Relaxed structures: RuSn2

The amount of Os in RuSn2 was varied, by putting it in place of one Ru atom in cells of 24 and 12 atoms. In each cell the atoms and the lattice relaxed.

Os substituting for Ru in RuSn2 (I4/mcm), 12.5% Os, relaxed in r2SCAN:
{"group": "I422", "cell": {"a": 9.028, "c": 11.542}, "sites": [["Os", "2a", 0, 0, 0], ["Ru", "2b", 0, 0, 0.5], ["Ru", "4c", 0, 0.5, 0], ["Ru", "4d", 0, 0.5, 0.25], ["Ru", "4e", 0, 0, 0.2487], ["Sn", "16k", 0.0862, 0.2496, 0.3746], ["Sn", "16k", 0.0876, 0.251, 0.8755]]}

Os substituting for Ru in RuSn2 (I4/mcm), 12.5% Os, relaxed in PBEsol:
{"group": "I422", "cell": {"a": 8.998, "c": 11.419}, "sites": [["Os", "2a", 0, 0, 0], ["Ru", "2b", 0, 0, 0.5], ["Ru", "4c", 0, 0.5, 0], ["Ru", "4d", 0, 0.5, 0.25], ["Ru", "4e", 0, 0, 0.2484], ["Sn", "16k", 0.0868, 0.2495, 0.3747], ["Sn", "16k", 0.0881, 0.2512, 0.8754]]}

Os substituting for Ru in RuSn2 (I4/mcm), 12.5% Os, relaxed in HSE06:
{"group": "I422", "cell": {"a": 8.966, "c": 11.518}, "sites": [["Os", "2a", 0, 0, 0], ["Ru", "2b", 0, 0, 0.5], ["Ru", "4c", 0, 0.5, 0], ["Ru", "4d", 0, 0.5, 0.25], ["Ru", "4e", 0, 0, 0.2489], ["Sn", "16k", 0.0855, 0.2495, 0.3747], ["Sn", "16k", 0.0867, 0.251, 0.8754]]}

Os substituting for Ru in RuSn2 (I4/mcm), 12.5% Os, relaxed in HISS:
{"group": "I422", "cell": {"a": 8.911, "c": 11.488}, "sites": [["Os", "2a", 0, 0, 0], ["Ru", "2b", 0, 0, 0.5], ["Ru", "4c", 0, 0.5, 0], ["Ru", "4d", 0, 0.5, 0.25], ["Ru", "4e", 0, 0, 0.2488], ["Sn", "16k", 0.0851, 0.2494, 0.3747], ["Sn", "16k", 0.0863, 0.2511, 0.8755]]}

Os substituting for Ru in RuSn2 (I4/mcm), 25% Os, relaxed in r2SCAN:
{"group": "P422", "cell": {"a": 6.392, "c": 5.761}, "sites": [["Os", "1b", 0, 0, 0.5], ["Ru", "1a", 0, 0, 0], ["Ru", "1c", 0.5, 0.5, 0], ["Ru", "1d", 0.5, 0.5, 0.5], ["Sn", "8p", 0.1632, 0.3378, 0.7499]]}

Os substituting for Ru in RuSn2 (I4/mcm), 25% Os, relaxed in PBEsol:
{"group": "P422", "cell": {"a": 6.37, "c": 5.704}, "sites": [["Os", "1b", 0, 0, 0.5], ["Ru", "1a", 0, 0, 0], ["Ru", "1c", 0.5, 0.5, 0], ["Ru", "1d", 0.5, 0.5, 0.5], ["Sn", "8p", 0.163, 0.3384, 0.7501]]}

Os substituting for Ru in RuSn2 (I4/mcm), 25% Os, relaxed in HSE06:
{"group": "P422", "cell": {"a": 6.352, "c": 5.743}, "sites": [["Os", "1b", 0, 0, 0.5], ["Ru", "1a", 0, 0, 0], ["Ru", "1c", 0.5, 0.5, 0], ["Ru", "1d", 0.5, 0.5, 0.5], ["Sn", "8p", 0.164, 0.3372, 0.75]]}

Os substituting for Ru in RuSn2 (I4/mcm), 25% Os, relaxed in HISS:
{"group": "P422", "cell": {"a": 6.312, "c": 5.729}, "sites": [["Os", "1b", 0, 0, 0.5], ["Ru", "1a", 0, 0, 0], ["Ru", "1c", 0.5, 0.5, 0], ["Ru", "1d", 0.5, 0.5, 0.5], ["Sn", "8p", 0.1643, 0.3368, 0.7499]]}
